Relaxed structures: GaBAs2

In GaBAs2, every As atom was replaced by N, P or Sb. Each began in the structure of GaBAs2, and the atoms and the lattice relaxed within its symmetry.

GaBAs2 (R3m), relaxed in vdW-DF3-opt2 (Quantum ESPRESSO):
{"group": "R3m", "cell": {"a": 3.711, "c": 36.939}, "sites": [["As", "3a", 0, 0, 0.0005], ["As", "3a", 0, 0, 0.2601], ["As", "3a", 0, 0, 0.501], ["As", "3a", 0, 0, 0.741], ["B", "3a", 0, 0, 0.0569], ["B", "3a", 0, 0, 0.3164], ["Ga", "3a", 0, 0, 0.5667], ["Ga", "3a", 0, 0, 0.8075]]}

GaBAs2 (R3m), relaxed in revTPSS (VASP):
{"group": "R3m", "cell": {"a": 3.688, "c": 36.789}, "sites": [["As", "3a", 0, 0, 0.259], ["As", "3a", 0, 0, 0.499], ["As", "3a", 0, 0, 0.7399], ["As", "3a", 0, 0, 0.9994], ["B", "3a", 0, 0, 0.6835], ["B", "3a", 0, 0, 0.9431], ["Ga", "3a", 0, 0, 0.1927], ["Ga", "3a", 0, 0, 0.4334]]}

GaBAs2 (R3m), relaxed in vdW-DF-C09 (SIESTA):
{"group": "R3m", "cell": {"a": 3.72, "c": 37.038}, "sites": [["As", "3a", 0, 0, 0.2589], ["As", "3a", 0, 0, 0.499], ["As", "3a", 0, 0, 0.74], ["As", "3a", 0, 0, 0.9995], ["B", "3a", 0, 0, 0.6837], ["B", "3a", 0, 0, 0.943], ["Ga", "3a", 0, 0, 0.1925], ["Ga", "3a", 0, 0, 0.4334]]}

GaBN2 (R3m), relaxed in r2SCAN (VASP):
{"group": "R3m", "cell": {"a": 2.893, "c": 28.593}, "sites": [["B", "3a", 0, 0, 0.6843], ["B", "3a", 0, 0, 0.9458], ["Ga", "3a", 0, 0, 0.1935], ["Ga", "3a", 0, 0, 0.4318], ["N", "3a", 0, 0, 0.2611], ["N", "3a", 0, 0, 0.498], ["N", "3a", 0, 0, 0.7367], ["N", "3a", 0, 0, 0.9989]]}

GaBN2 (R3m), relaxed in PBEsol (VASP):
{"group": "R3m", "cell": {"a": 2.881, "c": 28.566}, "sites": [["B", "3a", 0, 0, 0.0544], ["B", "3a", 0, 0, 0.3159], ["Ga", "3a", 0, 0, 0.5681], ["Ga", "3a", 0, 0, 0.8064], ["N", "3a", 0, 0, 0.0011], ["N", "3a", 0, 0, 0.2634], ["N", "3a", 0, 0, 0.502], ["N", "3a", 0, 0, 0.7388]]}

GaBP2 (R3m), relaxed in r2SCAN (VASP):
{"group": "R3m", "cell": {"a": 3.529, "c": 35.159}, "sites": [["B", "3a", 0, 0, 0.0565], ["B", "3a", 0, 0, 0.3165], ["Ga", "3a", 0, 0, 0.5669], ["Ga", "3a", 0, 0, 0.8072], ["P", "3a", 0, 0, 0.0007], ["P", "3a", 0, 0, 0.2607], ["P", "3a", 0, 0, 0.501], ["P", "3a", 0, 0, 0.7405]]}

GaBP2 (R3m), relaxed in PBEsol (VASP):
{"group": "R3m", "cell": {"a": 3.511, "c": 35.11}, "sites": [["B", "3a", 0, 0, 0.0565], ["B", "3a", 0, 0, 0.3168], ["Ga", "3a", 0, 0, 0.5669], ["Ga", "3a", 0, 0, 0.8068], ["P", "3a", 0, 0, 0.0007], ["P", "3a", 0, 0, 0.261], ["P", "3a", 0, 0, 0.5011], ["P", "3a", 0, 0, 0.7402]]}

GaBP2 (R3m), relaxed in vdW-DF3-opt2 (Quantum ESPRESSO):
{"group": "R3m", "cell": {"a": 3.531, "c": 35.257}, "sites": [["B", "3a", 0, 0, 0.6833], ["B", "3a", 0, 0, 0.9436], ["Ga", "3a", 0, 0, 0.1931], ["Ga", "3a", 0, 0, 0.4331], ["P", "3a", 0, 0, 0.2597], ["P", "3a", 0, 0, 0.4989], ["P", "3a", 0, 0, 0.739], ["P", "3a", 0, 0, 0.9993]]}

GaBP2 (R3m), relaxed in revTPSS (VASP):
{"group": "R3m", "cell": {"a": 3.52, "c": 35.239}, "sites": [["B", "3a", 0, 0, 0.6833], ["B", "3a", 0, 0, 0.9436], ["Ga", "3a", 0, 0, 0.1932], ["Ga", "3a", 0, 0, 0.4331], ["P", "3a", 0, 0, 0.2598], ["P", "3a", 0, 0, 0.4988], ["P", "3a", 0, 0, 0.739], ["P", "3a", 0, 0, 0.9993]]}

GaBP2 (R3m), relaxed in vdW-DF-C09 (SIESTA):
{"group": "R3m", "cell": {"a": 3.54, "c": 35.404}, "sites": [["B", "3a", 0, 0, 0.6832], ["B", "3a", 0, 0, 0.9434], ["Ga", "3a", 0, 0, 0.1932], ["Ga", "3a", 0, 0, 0.4331], ["P", "3a", 0, 0, 0.2598], ["P", "3a", 0, 0, 0.499], ["P", "3a", 0, 0, 0.739], ["P", "3a", 0, 0, 0.9993]]}

GaBSb2 (R3m), relaxed in r2SCAN (VASP):
{"group": "R3m", "cell": {"a": 4.023, "c": 39.956}, "sites": [["B", "3a", 0, 0, 0.0576], ["B", "3a", 0, 0, 0.3164], ["Ga", "3a", 0, 0, 0.5662], ["Ga", "3a", 0, 0, 0.8078], ["Sb", "3a", 0, 0, 0.0004], ["Sb", "3a", 0, 0, 0.259], ["Sb", "3a", 0, 0, 0.5007], ["Sb", "3a", 0, 0, 0.7418]]}

GaBSb2 (R3m), relaxed in PBEsol (VASP):
{"group": "R3m", "cell": {"a": 3.994, "c": 39.869}, "sites": [["B", "3a", 0, 0, 0.6833], ["B", "3a", 0, 0, 0.9424], ["Ga", "3a", 0, 0, 0.1927], ["Ga", "3a", 0, 0, 0.4338], ["Sb", "3a", 0, 0, 0.2586], ["Sb", "3a", 0, 0, 0.4992], ["Sb", "3a", 0, 0, 0.7404], ["Sb", "3a", 0, 0, 0.9995]]}

GaBP2 (R3m), held on the lattice of GaBAs2, relaxed in r2SCAN (VASP):
{"group": "R3m", "cell": {"a": 3.698, "c": 36.728}, "sites": [["B", "3a", 0, 0, 0.6844], ["B", "3a", 0, 0, 0.9443], ["Ga", "3a", 0, 0, 0.1918], ["Ga", "3a", 0, 0, 0.4322], ["P", "3a", 0, 0, 0.2594], ["P", "3a", 0, 0, 0.4991], ["P", "3a", 0, 0, 0.7396], ["P", "3a", 0, 0, 0.9993]]}

GaBP2 (R3m), held on the lattice of GaBAs2, relaxed in PBEsol (VASP):
{"group": "R3m", "cell": {"a": 3.683, "c": 36.708}, "sites": [["B", "3a", 0, 0, 0.6841], ["B", "3a", 0, 0, 0.9443], ["Ga", "3a", 0, 0, 0.192], ["Ga", "3a", 0, 0, 0.4321], ["P", "3a", 0, 0, 0.2598], ["P", "3a", 0, 0, 0.4991], ["P", "3a", 0, 0, 0.7392], ["P", "3a", 0, 0, 0.9993]]}
